Relaxed structures: Ag5CuSn2

The amount of Au in strained Ag5CuSn2 was varied, by putting it in place of one Ag atom (site 2 of 5) in cells of 32, 16 and 8 atoms. In each cell the atoms and the lattice normal to the strained plane relaxed.

Ag5CuSn2 (Pm), under +0.8% of biaxial strain in the (001) plane (on the ordered crystal's own axes), relaxed in PBEsol (our DFT code):
{"group": "Pm", "cell": {"a": 5.074, "b": 4.722, "c": 5.869, "beta": 90.36}, "sites": [["Ag", "1a", 0.1539, 0, 0.7489], ["Ag", "1a", 0.1697, 0, 0.2514], ["Ag", "1a", 0.6761, 0, 0.5015], ["Ag", "1b", 0.3237, 0.5, 0.9976], ["Ag", "1b", 0.8343, 0.5, 0.2486], ["Cu", "1b", 0.8369, 0.5, 0.7516], ["Sn", "1a", 0.6737, 0, 0.9915], ["Sn", "1b", 0.3317, 0.5, 0.5089]]}

Ag5CuSn2 (Pm), under +0.8% of biaxial strain in the (001) plane (on the ordered crystal's own axes), relaxed in optB86b-vdW (VASP):
{"group": "Pm", "cell": {"a": 5.074, "b": 4.722, "c": 6.007, "beta": 90.31}, "sites": [["Ag", "1a", 0.1556, 0, 0.7493], ["Ag", "1a", 0.1714, 0, 0.2513], ["Ag", "1a", 0.6781, 0, 0.5026], ["Ag", "1b", 0.3215, 0.5, 0.9968], ["Ag", "1b", 0.8322, 0.5, 0.2491], ["Cu", "1b", 0.836, 0.5, 0.7504], ["Sn", "1a", 0.6751, 0, 0.9914], ["Sn", "1b", 0.3302, 0.5, 0.5091]]}

Ag5CuSn2 (Pm), under +0.8% of biaxial strain in the (001) plane (on the ordered crystal's own axes), relaxed in r2SCAN (our DFT code):
{"group": "Pm", "cell": {"a": 5.074, "b": 4.722, "c": 6.035, "beta": 90.21}, "sites": [["Ag", "1a", 0.1551, 0, 0.7489], ["Ag", "1a", 0.1726, 0, 0.2507], ["Ag", "1a", 0.6767, 0, 0.5033], ["Ag", "1b", 0.3238, 0.5, 0.996], ["Ag", "1b", 0.832, 0.5, 0.2496], ["Cu", "1b", 0.8345, 0.5, 0.7508], ["Sn", "1a", 0.6787, 0, 0.9903], ["Sn", "1b", 0.3265, 0.5, 0.5104]]}

Au substituting for Ag (site 2 of 5) in Ag5CuSn2 (Pm), under +0.8% of biaxial strain in the (001) plane (on the ordered crystal's own axes), 5% Au, relaxed in PBEsol (our DFT code):
32
Lattice="5.0294 4.7223 5.8518 -5.0294 4.7223 -5.8518 -5.1178 -4.7223 5.8815" pbc="T T T"
Ag -4.193 4.722 -4.385
Sn -3.357 2.369 -2.866
Cu -5.886 2.36 -1.445
Ag -4.302 4.722 -1.445
Sn -1.672 4.722 -0.052
Ag -3.438 2.361 0
Ag -4.218 0 1.491
Ag -5.918 2.363 1.476
Ag -0.848 2.361 1.455
Ag -4.229 4.722 1.492
Ag 0.84 4.722 1.469
Ag -0.848 7.083 1.455
Ag -1.66 0 2.941
Ag -1.659 4.722 2.95
Sn -3.383 -2.367 2.999
Au -6.742 0 2.98
Sn -3.383 2.367 2.999
Sn 1.673 2.354 2.986
Cu -5.924 -2.353 4.402
Ag -4.309 0 4.41
Cu -5.924 2.353 4.402
Cu -0.857 2.362 4.407
Ag -4.334 4.722 4.404
Ag 0.736 4.722 4.405
Sn -1.713 0 5.825
Sn -1.718 4.722 5.836
Sn 3.365 4.722 5.796
Ag -3.485 -2.362 5.864
Ag -3.485 2.362 5.864
Ag 1.592 2.361 5.852
Ag -0.888 2.359 7.328
Ag -1.716 0 8.809

Au substituting for Ag (site 2 of 5) in Ag5CuSn2 (Pm), under +0.8% of biaxial strain in the (001) plane (on the ordered crystal's own axes), 10% Au, relaxed in PBEsol (our DFT code):
16
Lattice="-5.0736 4.7223 0.0169 5.0736 4.7223 -0.0169 0.0467 -4.7223 -5.8742" pbc="T T T"
Ag -0.797 -2.369 -4.422
Ag 0.902 0 -4.395
Ag -0.797 2.369 -4.422
Ag 0.873 4.722 -4.403
Au -1.614 0 -2.908
Sn -3.34 2.342 -2.871
Sn 1.734 2.38 -2.888
Ag -1.629 4.722 -2.922
Ag 0.812 0 -1.47
Cu -0.807 2.358 -1.473
Ag 0.757 4.722 -1.462
Cu -0.807 7.087 -1.473
Sn 3.4 4.722 -0.075
Ag 1.634 2.364 -0.019
Sn -1.675 4.722 -0.023
Ag 1.634 7.08 -0.019

Au substituting for Ag (site 2 of 5) in Ag5CuSn2 (Pm), under +0.8% of biaxial strain in the (001) plane (on the ordered crystal's own axes), 20% Au, relaxed in PBEsol (our DFT code):
8
Lattice="0 -4.7223 0 -5.0736 0 0.0168 0.0466 0 -5.8656" pbc="T T T"
Ag -0.791 -2.361 -4.43
Ag -4.189 0 -4.377
Sn -3.336 -2.361 -2.871
Au -1.628 0 -2.901
Cu -0.806 -2.361 -1.47
Ag -4.291 0 -1.441
Ag -3.433 -2.361 -0.005
Sn -1.681 0 -0.036

Au substituting for Ag (site 2 of 5) in Ag5CuSn2 (Pm), under +0.8% of biaxial strain in the (001) plane (on the ordered crystal's own axes), 20% Au, relaxed in optB86b-vdW (VASP):
8
Lattice="0 -4.7223 0 -5.0736 0 0.0132 0.0418 0 -6.0147" pbc="T T T"
Ag -0.804 -2.361 -4.539
Ag -4.187 0 -4.495
Au -1.626 0 -2.965
Sn -3.345 -2.361 -2.947
Cu -0.809 -2.361 -1.515
Ag -4.285 0 -1.476
Ag -3.441 -2.361 -0.015
Sn -1.672 0 -0.039

Au substituting for Ag (site 2 of 5) in Ag5CuSn2 (Pm), under +0.8% of biaxial strain in the (001) plane (on the ordered crystal's own axes), 20% Au, relaxed in r2SCAN (our DFT code):
8
Lattice="0 -4.7223 0 -5.0736 0 0.0106 0.0389 0 -6.0365" pbc="T T T"
Ag -0.804 -2.361 -4.553
Ag -4.188 0 -4.515
Sn -3.344 -2.361 -2.954
Au -1.644 0 -2.96
Cu -0.814 -2.361 -1.535
Ag -4.292 0 -1.483
Ag -3.436 -2.361 -0.022
Sn -1.656 0 -0.045
